Relaxed structures: NbTi3C4

In NbTi3C4, every Ti atom was replaced by V, Zr or Hf. Each began in the structure of NbTi3C4, and the atoms and the lattice relaxed within its symmetry.

NbTi3C4 (Pmmm), relaxed in r2SCAN (our DFT code):
{"group": "Pmmm", "cell": {"a": 3.094, "b": 4.365, "c": 6.179}, "sites": [["C", "1e", 0, 0.5, 0], ["C", "1g", 0, 0.5, 0.5], ["C", "2s", 0.5, 0, 0.2457], ["Nb", "1c", 0, 0, 0.5], ["Ti", "1a", 0, 0, 0], ["Ti", "2t", 0.5, 0.5, 0.2463]]}

NbTi3C4 (Pmmm), relaxed in vdW-DF2 (VASP):
{"group": "Pmmm", "cell": {"a": 3.151, "b": 4.445, "c": 6.293}, "sites": [["C", "1e", 0, 0.5, 0], ["C", "1g", 0, 0.5, 0.5], ["C", "2s", 0.5, 0, 0.2457], ["Nb", "1c", 0, 0, 0.5], ["Ti", "1a", 0, 0, 0], ["Ti", "2t", 0.5, 0.5, 0.2461]]}

NbV3C4 (Pmmm), relaxed in PBEsol (our DFT code):
{"group": "Pmmm", "cell": {"a": 2.984, "b": 4.216, "c": 5.958}, "sites": [["C", "1e", 0, 0.5, 0], ["C", "1g", 0, 0.5, 0.5], ["C", "2s", 0.5, 0, 0.2369], ["Nb", "1c", 0, 0, 0.5], ["V", "1a", 0, 0, 0], ["V", "2t", 0.5, 0.5, 0.24]]}

NbV3C4 (Pmmm), relaxed in vdW-DF2 (VASP):
{"group": "Pmmm", "cell": {"a": 3.069, "b": 4.331, "c": 6.129}, "sites": [["C", "1e", 0, 0.5, 0], ["C", "1g", 0, 0.5, 0.5], ["C", "2s", 0.5, 0, 0.2383], ["Nb", "1c", 0, 0, 0.5], ["V", "1a", 0, 0, 0], ["V", "2t", 0.5, 0.5, 0.2374]]}

NbZr3C4 (Pmmm), relaxed in PBEsol (our DFT code):
{"group": "Pmmm", "cell": {"a": 3.258, "b": 4.604, "c": 6.53}, "sites": [["C", "1e", 0, 0.5, 0], ["C", "1g", 0, 0.5, 0.5], ["C", "2s", 0.5, 0, 0.2591], ["Nb", "1c", 0, 0, 0.5], ["Zr", "1a", 0, 0, 0], ["Zr", "2t", 0.5, 0.5, 0.2518]]}

NbZr3C4 (Pmmm), relaxed in vdW-DF2 (VASP):
{"group": "Pmmm", "cell": {"a": 3.345, "b": 4.725, "c": 6.702}, "sites": [["C", "1e", 0, 0.5, 0], ["C", "1g", 0, 0.5, 0.5], ["C", "2s", 0.5, 0, 0.2588], ["Nb", "1c", 0, 0, 0.5], ["Zr", "1a", 0, 0, 0], ["Zr", "2t", 0.5, 0.5, 0.2518]]}

NbHf3C4 (Pmmm), relaxed in vdW-DF2 (VASP):
{"group": "Pmmm", "cell": {"a": 3.312, "b": 4.674, "c": 6.631}, "sites": [["C", "1e", 0, 0.5, 0], ["C", "1g", 0, 0.5, 0.5], ["C", "2s", 0.5, 0, 0.2551], ["Hf", "1a", 0, 0, 0], ["Hf", "2t", 0.5, 0.5, 0.2512], ["Nb", "1c", 0, 0, 0.5]]}

NbZr3C4 (Pmmm), held on the lattice of NbTi3C4, relaxed in r2SCAN (our DFT code):
{"group": "Pmmm", "cell": {"a": 3.094, "b": 4.365, "c": 6.179}, "sites": [["C", "1e", 0, 0.5, 0], ["C", "1g", 0, 0.5, 0.5], ["C", "2s", 0.5, 0, 0.2581], ["Nb", "1c", 0, 0, 0.5], ["Zr", "1a", 0, 0, 0], ["Zr", "2t", 0.5, 0.5, 0.2513]]}

NbZr3C4 (Pmmm), held on the lattice of NbTi3C4, relaxed in PBEsol (our DFT code):
{"group": "Pmmm", "cell": {"a": 3.071, "b": 4.334, "c": 6.129}, "sites": [["C", "1e", 0, 0.5, 0], ["C", "1g", 0, 0.5, 0.5], ["C", "2s", 0.5, 0, 0.2578], ["Nb", "1c", 0, 0, 0.5], ["Zr", "1a", 0, 0, 0], ["Zr", "2t", 0.5, 0.5, 0.2514]]}

NbZr3C4 (Pmmm), held on the lattice of NbTi3C4, relaxed in vdW-DF2 (VASP):
{"group": "Pmmm", "cell": {"a": 3.151, "b": 4.445, "c": 6.293}, "sites": [["C", "1e", 0, 0.5, 0], ["C", "1g", 0, 0.5, 0.5], ["C", "2s", 0.5, 0, 0.258], ["Nb", "1c", 0, 0, 0.5], ["Zr", "1a", 0, 0, 0], ["Zr", "2t", 0.5, 0.5, 0.2513]]}
